Relaxed structures: WTiO4

Films of WTiO4 with (010) faces were cut to different thicknesses. Each has the bulk's composition, and bare surfaces. Indices refer to the conventional cell of the ordered crystal (Cmmm). On the tetragonal axes of the simpler crystal in which Ti and W aren't told apart, (010) is of the type {110}. The in-plane lattice was held at the bulk's, and all atoms relaxed.

The (010) surface of WTiO4 (Cmmm), 3.4 Å film, relaxed in PBEsol (VASP):
6
Lattice="6.6303 0 0 0 2.8407 0 0 0 15.8603" pbc="T T F"
O 0 1.42 6.639
W 0 0 7.93
O 2.003 0 7.93
O 4.627 0 7.93
Ti 3.315 1.42 7.93
O 0 1.42 9.221

The (010) surface of WTiO4 (Cmmm), 6.9 Å film, relaxed in PBEsol (VASP):
12
Lattice="6.6303 0 0 0 2.8407 0 0 0 19.2858" pbc="T T F"
O 0 1.42 6.37
W 0 0 7.694
O 1.991 0 7.861
O 4.639 0 7.861
Ti 3.315 1.42 8.23
O 0 1.42 9.207
O 3.315 1.42 10.079
Ti 0 1.42 11.056
O 1.324 0 11.425
O 5.306 0 11.425
W 3.315 0 11.592
O 3.315 1.42 12.916

The (010) surface of WTiO4 (Cmmm), 10.3 Å film, relaxed in PBEsol (VASP):
18
Lattice="6.6303 0 0 0 2.8407 0 0 0 22.7113" pbc="T T F"
O 0 1.42 6.531
W 0 0 7.841
O 1.991 0 7.823
O 4.639 0 7.823
Ti 3.315 1.42 8.059
O 0 1.42 9.284
O 3.315 1.42 9.899
O 1.348 0 11.356
W 3.315 0 11.356
O 5.282 0 11.356
Ti 0 1.42 11.356
O 3.315 1.42 12.812
O 0 1.42 13.428
Ti 3.315 1.42 14.652
W 0 0 14.871
O 1.991 0 14.888
O 4.639 0 14.888
O 0 1.42 16.18

The (010) surface of WTiO4 (Cmmm), 13.7 Å film, relaxed in PBEsol (VASP):
24
Lattice="6.6303 0 0 0 2.8407 0 0 0 26.1368" pbc="T T F"
O 0 1.42 6.475
W 0 0 7.781
O 1.994 0 7.833
O 4.636 0 7.833
Ti 3.315 1.42 8.13
O 0 1.42 9.22
O 3.315 1.42 9.967
O 1.359 0 11.31
O 5.271 0 11.31
Ti 0 1.42 11.251
W 3.315 0 11.453
O 3.315 1.42 12.875
O 0 1.42 13.262
W 0 0 14.684
O 1.956 0 14.827
O 4.674 0 14.827
Ti 3.315 1.42 14.886
O 0 1.42 16.169
O 3.315 1.42 16.917
Ti 0 1.42 18.007
O 1.321 0 18.304
O 5.309 0 18.304
W 3.315 0 18.355
O 3.315 1.42 19.662
